Relaxed structures: Ba2MgAs2

In Ba2MgAs2, a fraction x of the Ba atoms was replaced by Sr. Every composition used one cell of 10 atoms with 4 of these sites, and the atoms and the lattice relaxed.

Ba2MgAs2 (Cmc21), relaxed in LDA (SIESTA):
{"group": "Cmc2_1", "cell": {"a": 4.525, "b": 17.006, "c": 8.036}, "sites": [["As", "4a", 0, 0.1699, 0.2194], ["As", "4a", 0, 0.4421, 0.3028], ["Ba", "4a", 0, 0.042, 0.5009], ["Ba", "4a", 0, 0.2043, 0.8334], ["Mg", "4a", 0, 0.4074, 0.6449]]}

Ba3SrMg2As4 (Cm), relaxed in PBEsol (our DFT code):
{"group": "Cm", "cell": {"a": 17.238, "b": 4.526, "c": 7.856, "beta": 90.55}, "sites": [["As", "2a", 0.0557, 0.5, 0.3053], ["As", "2a", 0.1683, 0, 0.7249], ["As", "2a", 0.3333, 0.5, 0.2294], ["As", "2a", 0.4415, 0, 0.7907], ["Ba", "2a", 0.0382, 0, 0.0006], ["Ba", "2a", 0.2041, 0, 0.33], ["Ba", "2a", 0.2967, 0.5, 0.8268], ["Mg", "2a", 0.0917, 0.5, 0.6462], ["Mg", "2a", 0.4069, 0, 0.1507], ["Sr", "2a", 0.4636, 0.5, 0.4981]]}

Ba3SrMg2As4 (Cm), relaxed in LDA (SIESTA):
{"group": "Cm", "cell": {"a": 17.103, "b": 4.504, "c": 7.798, "beta": 90.56}, "sites": [["As", "2a", 0.0566, 0.5, 0.3039], ["As", "2a", 0.1687, 0, 0.7262], ["As", "2a", 0.333, 0.5, 0.231], ["As", "2a", 0.4405, 0, 0.7886], ["Ba", "2a", 0.038, 0, 0.0003], ["Ba", "2a", 0.2044, 0, 0.3306], ["Ba", "2a", 0.2964, 0.5, 0.8276], ["Mg", "2a", 0.0915, 0.5, 0.6465], ["Mg", "2a", 0.407, 0, 0.1504], ["Sr", "2a", 0.4638, 0.5, 0.4977]]}

BaSrMgAs2 (Cm), relaxed in PBEsol (our DFT code):
{"group": "Cm", "cell": {"a": 16.906, "b": 4.483, "c": 7.887, "beta": 90.61}, "sites": [["As", "2a", 0.059, 0.5, 0.6977], ["As", "2a", 0.1698, 0, 0.2865], ["As", "2a", 0.3285, 0.5, 0.7638], ["As", "2a", 0.4417, 0, 0.2068], ["Ba", "2a", 0.041, 0, 0.0017], ["Ba", "2a", 0.2955, 0.5, 0.1685], ["Mg", "2a", 0.0928, 0.5, 0.3601], ["Mg", "2a", 0.4052, 0, 0.8471], ["Sr", "2a", 0.2036, 0, 0.6629], ["Sr", "2a", 0.463, 0.5, 0.5022]]}

BaSrMgAs2 (Cm), relaxed in LDA (SIESTA):
{"group": "Cm", "cell": {"a": 16.769, "b": 4.459, "c": 7.828, "beta": 90.66}, "sites": [["As", "2a", 0.0599, 0.5, 0.6992], ["As", "2a", 0.1704, 0, 0.2865], ["As", "2a", 0.3279, 0.5, 0.7616], ["As", "2a", 0.4408, 0, 0.2085], ["Ba", "2a", 0.0409, 0, 0.002], ["Ba", "2a", 0.2952, 0.5, 0.1672], ["Mg", "2a", 0.0927, 0.5, 0.36], ["Mg", "2a", 0.4054, 0, 0.8468], ["Sr", "2a", 0.2037, 0, 0.663], ["Sr", "2a", 0.463, 0.5, 0.5025]]}

BaSr3Mg2As4 (Cm), relaxed in PBEsol (our DFT code):
{"group": "Cm", "cell": {"a": 16.531, "b": 4.431, "c": 7.918, "beta": 90.68}, "sites": [["As", "2a", 0.0613, 0.5, 0.7079], ["As", "2a", 0.1745, 0, 0.2774], ["As", "2a", 0.3244, 0.5, 0.7803], ["As", "2a", 0.4419, 0, 0.1934], ["Ba", "2a", 0.4565, 0.5, 0.5008], ["Mg", "2a", 0.0962, 0.5, 0.3548], ["Mg", "2a", 0.4055, 0, 0.8572], ["Sr", "2a", 0.0412, 0, 0.0041], ["Sr", "2a", 0.2029, 0, 0.6636], ["Sr", "2a", 0.2956, 0.5, 0.1576]]}

BaSr3Mg2As4 (Cm), relaxed in LDA (SIESTA):
{"group": "Cm", "cell": {"a": 16.385, "b": 4.404, "c": 7.866, "beta": 90.71}, "sites": [["As", "2a", 0.0619, 0.5, 0.7094], ["As", "2a", 0.1754, 0, 0.2768], ["As", "2a", 0.3234, 0.5, 0.7799], ["As", "2a", 0.4413, 0, 0.1941], ["Ba", "2a", 0.456, 0.5, 0.501], ["Mg", "2a", 0.0961, 0.5, 0.3548], ["Mg", "2a", 0.4058, 0, 0.8565], ["Sr", "2a", 0.0416, 0, 0.0045], ["Sr", "2a", 0.2028, 0, 0.663], ["Sr", "2a", 0.2957, 0.5, 0.1571]]}

Sr2MgAs2 (Cmc21), relaxed in LDA (SIESTA):
{"group": "Cmc2_1", "cell": {"a": 4.388, "b": 16.521, "c": 7.563}, "sites": [["As", "4a", 0, 0.1732, 0.233], ["As", "4a", 0, 0.4388, 0.2914], ["Mg", "4a", 0, 0.4051, 0.6475], ["Sr", "4a", 0, 0.0367, 0.4959], ["Sr", "4a", 0, 0.2035, 0.8336]]}
